Relaxed structures: ZrTe2

One point defect at a time was put into strained ZrTe2: Zr vacancy; Te vacancy; Zr interstitial. The perfect cell has 27 atoms. Its lattice was held, and the atoms relaxed.

ZrTe2 (P-3m1), under +1% of biaxial strain in the (0001) plane, relaxed in PBE+D3(BJ) (VASP):
{"group": "P-3m1", "cell": {"a": 3.904, "c": 6.518}, "sites": [["Te", "2d", "1/3", "2/3", 0.722], ["Zr", "1a", 0, 0, 0]]}

A neutral Zr vacancy in ZrTe2 (P-3m1), under +1% of biaxial strain in the (0001) plane, 27-atom cell, relaxed in PBE+D3(BJ) (VASP):
{"group": "C2/m", "cell": {"a": 14.685, "b": 11.713, "c": 9.392, "beta": 106.53}, "sites": [["Te", "4i", 0.0296, 0, 0.7112], ["Te", "4i", 0.1451, 0.5, 0.5213], ["Te", "4i", 0.1754, 0.5, 0.1474], ["Te", "8j", 0.0211, 0.3255, 0.8135], ["Te", "8j", 0.1689, 0.1808, 0.5159], ["Te", "8j", 0.1811, 0.1592, 0.1372], ["Zr", "4h", 0, 0.3343, 0.5], ["Zr", "4i", 0.1662, 0.5, 0.8406], ["Zr", "8j", 0.1731, 0.1663, 0.8258]]}

A neutral Te vacancy in ZrTe2 (P-3m1), under +1% of biaxial strain in the (0001) plane, 27-atom cell, relaxed in PBE+D3(BJ) (VASP):
{"group": "R3m", "cell": {"a": 11.713, "c": 19.554}, "sites": [["Te", "3a", 0, 0, 0.3515], ["Te", "3a", 0, 0, 0.6823], ["Te", "9b", 0.1056, 0.2112, 0.8739], ["Te", "9b", 0.1086, 0.2172, 0.2007], ["Te", "9b", 0.1103, 0.5552, 0.2024], ["Te", "18c", 0.0052, 0.3365, 0.6847], ["Zr", "9b", 0.2098, 0.4195, 0.7844], ["Zr", "9b", 0.2218, 0.4437, 0.1105], ["Zr", "9b", 0.222, 0.111, 0.7746]]}

A neutral Zr interstitial in ZrTe2 (P-3m1), under +1% of biaxial strain in the (0001) plane, 27-atom cell, relaxed in PBE+D3(BJ) (VASP):
{"group": "R-3m", "cell": {"a": 11.713, "c": 19.554}, "sites": [["Te", "18h", 0.0967, 0.5484, 0.7401], ["Te", "18h", 0.1103, 0.2205, 0.7414], ["Te", "18h", 0.1105, 0.5552, 0.0745], ["Zr", "3a", 0, 0, 0], ["Zr", "3b", 0, 0, 0.5], ["Zr", "6c", 0, 0, 0.1642], ["Zr", "18g", 0, 0.3343, 0.5]]}
